Relaxed structures: Na3VO4

In Na3VO4, one V atom in 4 was replaced by Ti, Zr or Sn. All runs used one cell of 32 atoms, in which the atoms and the lattice relaxed.

Na3VO4 (I-42m), relaxed in r2SCAN+D3(BJ)-ATM:
{"group": "I-42m", "cell": {"a": 4.966, "c": 9.427}, "sites": [["Na", "2b", 0, 0, 0.5], ["Na", "4d", 0, 0.5, 0.25], ["O", "8i", 0.2002, 0.2002, 0.1043], ["V", "2a", 0, 0, 0]]}

Ti substituting for V in Na3VO4 (I-42m), 1 in 4, spin-polarized, relaxed in r2SCAN:
{"group": "I-4m2", "cell": {"a": 7.083, "c": 19.033}, "sites": [["Na", "4e", 0, 0, 0.2484], ["Na", "4f", 0, 0.5, 0.5011], ["Na", "16j", 0.2469, 0.2489, 0.3738], ["O", "8i", 0, 0.1981, 0.5522], ["O", "8i", 0, 0.2118, 0.0537], ["O", "8i", 0, 0.3001, 0.301], ["O", "8i", 0, 0.3016, 0.802], ["Ti", "2a", 0, 0, 0], ["V", "2b", 0, 0, 0.5], ["V", "2c", 0, 0.5, 0.25], ["V", "2d", 0, 0.5, 0.75]]}

Ti substituting for V in Na3VO4 (I-42m), 1 in 4, spin-polarized, relaxed in PBE:
{"group": "I-4m2", "cell": {"a": 7.176, "c": 19.307}, "sites": [["Na", "4e", 0, 0, 0.2484], ["Na", "4f", 0, 0.5, 0.5002], ["Na", "16j", 0.2473, 0.2495, 0.374], ["O", "8i", 0, 0.1968, 0.5519], ["O", "8i", 0, 0.2101, 0.0535], ["O", "8i", 0, 0.3015, 0.3009], ["O", "8i", 0, 0.3028, 0.8017], ["Ti", "2a", 0, 0, 0], ["V", "2b", 0, 0, 0.5], ["V", "2c", 0, 0.5, 0.25], ["V", "2d", 0, 0.5, 0.75]]}

Ti substituting for V in Na3VO4 (I-42m), 1 in 4, spin-polarized, relaxed in r2SCAN+D3(BJ)-ATM:
{"group": "I-4m2", "cell": {"a": 7.054, "c": 18.939}, "sites": [["Na", "4e", 0, 0, 0.2484], ["Na", "4f", 0, 0.5, 0.5013], ["Na", "16j", 0.2469, 0.2489, 0.3738], ["O", "8i", 0, 0.1988, 0.5523], ["O", "8i", 0, 0.2125, 0.0539], ["O", "8i", 0, 0.2993, 0.3012], ["O", "8i", 0, 0.3009, 0.8022], ["Ti", "2a", 0, 0, 0], ["V", "2b", 0, 0, 0.5], ["V", "2c", 0, 0.5, 0.25], ["V", "2d", 0, 0.5, 0.75]]}

Zr substituting for V in Na3VO4 (I-42m), 1 in 4, spin-polarized, relaxed in r2SCAN:
{"group": "I-4m2", "cell": {"a": 7.1, "c": 19.355}, "sites": [["Na", "4e", 0, 0, 0.245], ["Na", "4f", 0, 0.5, 0.0031], ["Na", "16j", 0.2429, 0.245, 0.3718], ["O", "8i", 0, 0.1977, 0.5515], ["O", "8i", 0, 0.2225, 0.0603], ["O", "8i", 0, 0.2988, 0.2993], ["O", "8i", 0, 0.3028, 0.8015], ["V", "2b", 0, 0, 0.5], ["V", "2c", 0, 0.5, 0.25], ["V", "2d", 0, 0.5, 0.75], ["Zr", "2a", 0, 0, 0]]}

Zr substituting for V in Na3VO4 (I-42m), 1 in 4, spin-polarized, relaxed in PBE:
{"group": "I-4m2", "cell": {"a": 7.204, "c": 19.578}, "sites": [["Na", "4e", 0, 0, 0.2454], ["Na", "4f", 0, 0.5, 0.0036], ["Na", "16j", 0.2433, 0.2462, 0.3721], ["O", "8i", 0, 0.196, 0.5514], ["O", "8i", 0, 0.221, 0.0595], ["O", "8i", 0, 0.3005, 0.2993], ["O", "8i", 0, 0.304, 0.8012], ["V", "2b", 0, 0, 0.5], ["V", "2c", 0, 0.5, 0.25], ["V", "2d", 0, 0.5, 0.75], ["Zr", "2a", 0, 0, 0]]}

Zr substituting for V in Na3VO4 (I-42m), 1 in 4, spin-polarized, relaxed in r2SCAN+D3(BJ)-ATM:
{"group": "I-4m2", "cell": {"a": 7.071, "c": 19.252}, "sites": [["Na", "4e", 0, 0, 0.2449], ["Na", "4f", 0, 0.5, 0.0027], ["Na", "16j", 0.2428, 0.2447, 0.3718], ["O", "8i", 0, 0.1984, 0.5516], ["O", "8i", 0, 0.2234, 0.0604], ["O", "8i", 0, 0.298, 0.2994], ["O", "8i", 0, 0.3022, 0.8017], ["V", "2b", 0, 0, 0.5], ["V", "2c", 0, 0.5, 0.25], ["V", "2d", 0, 0.5, 0.75], ["Zr", "2a", 0, 0, 0]]}

Sn substituting for V in Na3VO4 (I-42m), 1 in 4, spin-polarized, relaxed in r2SCAN:
{"group": "I-4m2", "cell": {"a": 7.06, "c": 19.473}, "sites": [["Na", "4e", 0, 0, 0.2449], ["Na", "4f", 0, 0.5, 0.0035], ["Na", "16j", 0.2432, 0.2447, 0.6283], ["O", "8i", 0, 0.1989, 0.5511], ["O", "8i", 0, 0.2182, 0.0617], ["O", "8i", 0, 0.2986, 0.2996], ["O", "8i", 0, 0.3022, 0.8013], ["Sn", "2a", 0, 0, 0], ["V", "2b", 0, 0, 0.5], ["V", "2c", 0, 0.5, 0.25], ["V", "2d", 0, 0.5, 0.75]]}

Sn substituting for V in Na3VO4 (I-42m), 1 in 4, spin-polarized, relaxed in PBE:
{"group": "I-4m2", "cell": {"a": 7.19, "c": 19.604}, "sites": [["Na", "4e", 0, 0, 0.2453], ["Na", "4f", 0, 0.5, 0.0034], ["Na", "16j", 0.245, 0.2451, 0.3723], ["O", "8i", 0, 0.1964, 0.5512], ["O", "8i", 0, 0.2197, 0.0607], ["O", "8i", 0, 0.3006, 0.2995], ["O", "8i", 0, 0.3038, 0.8011], ["Sn", "2a", 0, 0, 0], ["V", "2b", 0, 0, 0.5], ["V", "2c", 0, 0.5, 0.25], ["V", "2d", 0, 0.5, 0.75]]}

Sn substituting for V in Na3VO4 (I-42m), 1 in 4, spin-polarized, relaxed in r2SCAN+D3(BJ)-ATM:
{"group": "I-4m2", "cell": {"a": 7.027, "c": 19.402}, "sites": [["Na", "4e", 0, 0, 0.2449], ["Na", "4f", 0, 0.5, 0.0033], ["Na", "16j", 0.2428, 0.2447, 0.6283], ["O", "8i", 0, 0.1998, 0.5512], ["O", "8i", 0, 0.2189, 0.0619], ["O", "8i", 0, 0.2977, 0.2996], ["O", "8i", 0, 0.3015, 0.8015], ["Sn", "2a", 0, 0, 0], ["V", "2b", 0, 0, 0.5], ["V", "2c", 0, 0.5, 0.25], ["V", "2d", 0, 0.5, 0.75]]}
